Relaxed structures: Hf2TiNbSi8

In Hf2TiNbSi8, one Hf atom in 4 (site 1 of 2) was replaced by Sc, Zr or Ta. All runs used one cell of 24 atoms, in which the atoms and the lattice relaxed.

Hf2TiNbSi8 (Pm), relaxed in HSEsol:
{"group": "Pm", "cell": {"a": 7.146, "b": 3.594, "c": 7.222, "beta": 104.32}, "sites": [["Hf", "1b", 0.4461, 0.5, 0.7872], ["Hf", "1b", 0.9477, 0.5, 0.7882], ["Nb", "1a", 0.5525, 0, 0.2089], ["Si", "1a", 0.2243, 0, 0.8997], ["Si", "1a", 0.3701, 0, 0.4911], ["Si", "1a", 0.7252, 0, 0.8981], ["Si", "1a", 0.8757, 0, 0.4917], ["Si", "1b", 0.1218, 0.5, 0.487], ["Si", "1b", 0.2759, 0.5, 0.1254], ["Si", "1b", 0.6232, 0.5, 0.4929], ["Si", "1b", 0.7864, 0.5, 0.1239], ["Ti", "1a", 0.0512, 0, 0.206]]}

Hf2TiNbSi8 (Pm), relaxed in HSE06:
{"group": "Pm", "cell": {"a": 7.189, "b": 3.609, "c": 7.292, "beta": 104.26}, "sites": [["Hf", "1a", 0.4458, 0, 0.7861], ["Hf", "1a", 0.9474, 0, 0.7873], ["Nb", "1b", 0.5527, 0.5, 0.2098], ["Si", "1a", 0.1218, 0, 0.487], ["Si", "1a", 0.2762, 0, 0.1251], ["Si", "1a", 0.6232, 0, 0.4925], ["Si", "1a", 0.7859, 0, 0.1235], ["Si", "1b", 0.2248, 0.5, 0.9011], ["Si", "1b", 0.37, 0.5, 0.4906], ["Si", "1b", 0.7254, 0.5, 0.8994], ["Si", "1b", 0.8756, 0.5, 0.4912], ["Ti", "1b", 0.0513, 0.5, 0.2065]]}

Sc substituting for Hf (site 1 of 2) in Hf2TiNbSi8 (Pm), 1 in 4, relaxed in r2SCAN:
24
Lattice="0 7.2225 0 1.8198 -3.6113 -6.9693 -7.3333 -3.6113 -0.054" pbc="T T T"
Ti -4.08 -5.417 -6.651
Ti -4.08 -1.806 -6.651
Si -2.156 -3.611 -6.147
Si -2.15 0 -6.141
Si 0.689 -1.806 -5.408
Si 0.689 1.806 -5.408
Si -5.135 -3.611 -5.096
Si -5.125 0 -5.104
Si -2.581 -1.8 -4.417
Si -2.581 1.8 -4.417
Sc -0.538 0 -3.868
Hf -0.561 3.611 -3.873
Nb -4.985 -1.8 -3.16
Nb -4.985 1.8 -3.16
Si -3.025 0 -2.656
Si -3.034 3.611 -2.652
Si -0.232 1.808 -1.918
Si -0.232 5.415 -1.918
Si -6.072 -3.611 -1.554
Si -6.059 0 -1.538
Si -3.503 -1.805 -0.894
Si -3.503 1.805 -0.894
Hf -1.458 0 -0.379
Hf -1.461 3.611 -0.376

Sc substituting for Hf (site 1 of 2) in Hf2TiNbSi8 (Pm), 1 in 4, relaxed in PBEsol:
24
Lattice="0 7.2099 0 1.816 -3.605 -6.9544 -7.2136 -3.605 -0.0266" pbc="T T T"
Ti -4 -5.408 -6.618
Ti -4 -1.802 -6.618
Si -2.099 -3.605 -6.119
Si -2.088 0 -6.112
Si 0.661 -1.799 -5.399
Si 0.661 1.799 -5.399
Si -5.008 -3.605 -5.056
Si -5.004 0 -5.065
Si -2.516 -1.794 -4.392
Si -2.516 1.794 -4.392
Hf -0.52 3.605 -3.855
Sc -0.497 0 -3.849
Nb -4.905 -1.796 -3.135
Nb -4.905 1.796 -3.135
Si -2.954 0 -2.635
Si -2.969 3.605 -2.632
Si -0.258 1.8 -1.925
Si -0.258 5.41 -1.925
Si -5.945 -3.605 -1.519
Si -5.938 0 -1.506
Si -3.438 -1.802 -0.877
Si -3.438 1.802 -0.877
Hf -1.416 0 -0.365
Hf -1.418 3.605 -0.367

Sc substituting for Hf (site 1 of 2) in Hf2TiNbSi8 (Pm), 1 in 4, relaxed in HSEsol:
24
Lattice="0 7.1776 0 1.8077 -3.5888 -6.9231 -7.2308 -3.5888 -0.0396" pbc="T T T"
Ti -4.023 -5.384 -6.599
Ti -4.023 -1.794 -6.599
Si -2.119 -3.589 -6.1
Si -2.11 0 -6.092
Si 0.673 -1.792 -5.372
Si 0.673 1.792 -5.372
Si -5.02 0 -5.057
Si -5.03 -3.589 -5.047
Si -2.537 -1.786 -4.381
Si -2.537 1.786 -4.381
Sc -0.515 0 -3.837
Hf -0.539 3.589 -3.843
Nb -4.92 -1.789 -3.131
Nb -4.92 1.789 -3.131
Si -2.977 0 -2.632
Si -2.99 3.589 -2.629
Si -0.239 1.794 -1.91
Si -0.239 5.384 -1.91
Si -5.961 -3.589 -1.522
Si -5.949 0 -1.505
Si -3.456 -1.794 -0.882
Si -3.456 1.794 -0.882
Hf -1.43 0 -0.37
Hf -1.433 3.589 -0.37

Sc substituting for Hf (site 1 of 2) in Hf2TiNbSi8 (Pm), 1 in 4, relaxed in HSE06:
24
Lattice="0 7.2055 0 1.8186 -3.6028 -6.9651 -7.3081 -3.6028 -0.0486" pbc="T T T"
Ti -4.069 -5.405 -6.644
Ti -4.069 -1.801 -6.644
Si -2.15 -3.603 -6.142
Si -2.141 0 -6.134
Si 0.687 -1.8 -5.402
Si 0.687 1.8 -5.402
Si -5.093 -3.603 -5.085
Si -5.082 0 -5.094
Si -2.574 -1.793 -4.413
Si -2.574 1.793 -4.413
Sc -0.534 0 -3.865
Hf -0.559 3.603 -3.87
Nb -4.97 -1.796 -3.155
Nb -4.97 1.796 -3.155
Si -3.016 0 -2.654
Si -3.029 3.603 -2.65
Si -0.231 1.803 -1.919
Si -0.231 5.403 -1.919
Si -6.03 -3.603 -1.541
Si -6.016 0 -1.523
Si -3.498 -1.801 -0.892
Si -3.498 1.801 -0.892
Hf -1.454 0 -0.378
Hf -1.457 3.603 -0.375

Zr substituting for Hf (site 1 of 2) in Hf2TiNbSi8 (Pm), 1 in 4, relaxed in r2SCAN:
24
Lattice="0 7.2377 0 1.8193 -3.6188 -6.9654 -7.3305 -3.6188 -0.0538" pbc="T T T"
Ti -4.082 -5.427 -6.65
Ti -4.082 -1.811 -6.65
Si -2.157 -3.619 -6.145
Si -2.165 0 -6.149
Si 0.697 -1.814 -5.409
Si 0.697 1.814 -5.409
Si -5.116 -3.619 -5.096
Si -5.114 0 -5.093
Si -2.589 -1.815 -4.416
Si -2.589 1.815 -4.416
Zr -0.557 0 -3.871
Hf -0.559 3.619 -3.871
Nb -4.978 -1.809 -3.156
Nb -4.978 1.809 -3.156
Si -3.038 0 -2.647
Si -3.03 3.619 -2.65
Si -0.229 1.814 -1.91
Si -0.229 5.423 -1.91
Si -6.056 -3.619 -1.541
Si -6.054 0 -1.543
Si -3.498 -1.81 -0.893
Si -3.498 1.81 -0.893
Hf -1.463 0 -0.38
Hf -1.464 3.619 -0.376

Zr substituting for Hf (site 1 of 2) in Hf2TiNbSi8 (Pm), 1 in 4, relaxed in PBEsol:
24
Lattice="0 7.2225 0 1.8156 -3.6112 -6.9513 -7.2241 -3.6112 -0.0298" pbc="T T T"
Ti -4.01 -5.416 -6.62
Ti -4.01 -1.807 -6.62
Si -2.106 -3.611 -6.12
Si -2.112 0 -6.124
Si 0.674 -1.81 -5.402
Si 0.674 1.81 -5.402
Si -5.003 -3.611 -5.06
Si -5.001 0 -5.059
Si -2.533 -1.81 -4.393
Si -2.533 1.81 -4.393
Zr -0.523 0 -3.854
Hf -0.525 3.611 -3.855
Nb -4.909 -1.805 -3.134
Nb -4.909 1.805 -3.134
Si -2.979 0 -2.63
Si -2.973 3.611 -2.632
Si -0.251 1.81 -1.913
Si -0.251 5.412 -1.913
Si -5.942 -3.611 -1.51
Si -5.94 0 -1.511
Si -3.441 -1.806 -0.879
Si -3.441 1.806 -0.879
Hf -1.427 0 -0.371
Hf -1.428 3.611 -0.366

Zr substituting for Hf (site 1 of 2) in Hf2TiNbSi8 (Pm), 1 in 4, relaxed in HSEsol:
24
Lattice="0 7.1926 0 1.8065 -3.5963 -6.918 -7.2334 -3.5963 -0.0415" pbc="T T T"
Ti -4.028 -5.394 -6.597
Ti -4.028 -1.799 -6.597
Si -2.124 -3.596 -6.097
Si -2.129 0 -6.1
Si 0.683 -1.801 -5.372
Si 0.683 1.801 -5.372
Si -5.016 -3.596 -5.048
Si -5.015 0 -5.047
Si -2.548 -1.802 -4.381
Si -2.548 1.802 -4.381
Zr -0.538 0 -3.84
Hf -0.54 3.596 -3.841
Nb -4.916 -1.797 -3.128
Nb -4.916 1.797 -3.128
Si -2.995 0 -2.626
Si -2.99 3.596 -2.628
Si -0.236 1.801 -1.901
Si -0.236 5.391 -1.901
Si -5.951 -3.596 -1.511
Si -5.95 0 -1.512
Si -3.454 -1.799 -0.881
Si -3.454 1.799 -0.881
Hf -1.438 0 -0.373
Hf -1.438 3.596 -0.37

Zr substituting for Hf (site 1 of 2) in Hf2TiNbSi8 (Pm), 1 in 4, relaxed in HSE06:
24
Lattice="0 7.2226 0 1.8173 -3.6113 -6.9592 -7.3019 -3.6113 -0.0484" pbc="T T T"
Ti -4.069 -5.416 -6.641
Ti -4.069 -1.806 -6.641
Si -2.15 -3.611 -6.137
Si -2.154 0 -6.14
Si 0.693 -1.808 -5.401
Si 0.693 1.808 -5.401
Si -5.072 -3.611 -5.082
Si -5.07 0 -5.081
Si -2.579 -1.809 -4.411
Si -2.579 1.809 -4.411
Zr -0.554 0 -3.867
Hf -0.556 3.611 -3.867
Nb -4.959 -1.805 -3.15
Nb -4.959 1.805 -3.15
Si -3.028 0 -2.645
Si -3.023 3.611 -2.647
Si -0.231 1.808 -1.912
Si -0.231 5.414 -1.912
Si -6.011 -3.611 -1.529
Si -6.01 0 -1.53
Si -3.49 -1.806 -0.891
Si -3.49 1.806 -0.891
Hf -1.458 0 -0.377
Hf -1.459 3.611 -0.376

Ta substituting for Hf (site 1 of 2) in Hf2TiNbSi8 (Pm), 1 in 4, relaxed in r2SCAN:
24
Lattice="0 7.2106 0 1.8114 -3.6053 -6.9321 -7.2827 -3.6053 -0.0494" pbc="T T T"
Ti -4.051 -5.413 -6.614
Ti -4.051 -1.798 -6.614
Si -2.138 -3.605 -6.103
Si -2.133 0 -6.111
Si 0.657 -1.778 -5.354
Si 0.657 1.778 -5.354
Si -5.102 0 -5.059
Si -5.069 -3.605 -5.05
Si -2.544 -1.794 -4.388
Si -2.544 1.794 -4.388
Ta -0.611 0 -3.869
Hf -0.546 3.605 -3.853
Nb -4.922 -1.798 -3.136
Nb -4.922 1.798 -3.136
Si -2.992 0 -2.633
Si -2.991 3.605 -2.635
Si -0.252 1.777 -1.943
Si -0.252 5.434 -1.943
Si -6.038 0 -1.554
Si -6.001 -3.605 -1.545
Si -3.465 -1.803 -0.879
Si -3.465 1.803 -0.879
Hf -1.447 0 -0.359
Hf -1.438 3.605 -0.377

Ta substituting for Hf (site 1 of 2) in Hf2TiNbSi8 (Pm), 1 in 4, relaxed in PBEsol:
24
Lattice="0 7.1993 0 1.8077 -3.5996 -6.9197 -7.1826 -3.5996 -0.027" pbc="T T T"
Ti -3.985 -5.405 -6.587
Ti -3.985 -1.795 -6.587
Si -2.092 -3.6 -6.083
Si -2.087 0 -6.087
Si 0.64 -1.777 -5.353
Si 0.64 1.777 -5.353
Si -4.96 -3.6 -5.021
Si -4.99 0 -5.027
Si -2.495 -1.792 -4.369
Si -2.495 1.792 -4.369
Ta -0.572 0 -3.852
Hf -0.514 3.6 -3.838
Nb -4.861 -1.797 -3.117
Nb -4.861 1.797 -3.117
Si -2.941 0 -2.617
Si -2.94 3.6 -2.618
Si -0.269 1.776 -1.94
Si -0.269 5.423 -1.94
Si -5.892 -3.6 -1.512
Si -5.925 0 -1.52
Si -3.413 -1.8 -0.868
Si -3.413 1.8 -0.868
Hf -1.414 0 -0.351
Hf -1.405 3.6 -0.369

Ta substituting for Hf (site 1 of 2) in Hf2TiNbSi8 (Pm), 1 in 4, relaxed in HSEsol:
24
Lattice="0 7.1703 0 1.7991 -3.5851 -6.8864 -7.1867 -3.5851 -0.0369" pbc="T T T"
Ti -3.999 -5.383 -6.564
Ti -3.999 -1.787 -6.564
Si -2.106 -3.585 -6.057
Si -2.101 0 -6.064
Si 0.649 -1.768 -5.322
Si 0.649 1.768 -5.322
Si -4.966 -3.585 -5.004
Si -4.999 0 -5.012
Si -2.505 -1.784 -4.354
Si -2.505 1.784 -4.354
Ta -0.588 0 -3.839
Hf -0.527 3.585 -3.824
Nb -4.861 -1.79 -3.108
Nb -4.861 1.79 -3.108
Si -2.954 0 -2.612
Si -2.952 3.585 -2.614
Si -0.257 1.767 -1.931
Si -0.257 5.403 -1.931
Si -5.895 -3.585 -1.513
Si -5.933 0 -1.523
Si -3.422 -1.793 -0.868
Si -3.422 1.793 -0.868
Hf -1.424 0 -0.352
Hf -1.413 3.585 -0.371

Ta substituting for Hf (site 1 of 2) in Hf2TiNbSi8 (Pm), 1 in 4, relaxed in HSE06:
24
Lattice="0 7.1984 0 1.81 -3.5992 -6.9276 -7.2574 -3.5992 -0.0442" pbc="T T T"
Ti -4.04 -5.404 -6.608
Ti -4.04 -1.795 -6.608
Si -2.133 -3.599 -6.097
Si -2.127 0 -6.105
Si 0.657 -1.773 -5.349
Si 0.657 1.773 -5.349
Si -5.024 -3.599 -5.037
Si -5.058 0 -5.046
Si -2.537 -1.791 -4.384
Si -2.537 1.791 -4.384
Ta -0.61 0 -3.867
Hf -0.543 3.599 -3.85
Nb -4.904 -1.795 -3.13
Nb -4.904 1.795 -3.13
Si -2.988 0 -2.631
Si -2.986 3.599 -2.633
Si -0.252 1.772 -1.945
Si -0.252 5.427 -1.945
Si -5.956 -3.599 -1.532
Si -5.996 0 -1.543
Si -3.459 -1.8 -0.877
Si -3.459 1.8 -0.877
Hf -1.444 0 -0.356
Hf -1.433 3.599 -0.377
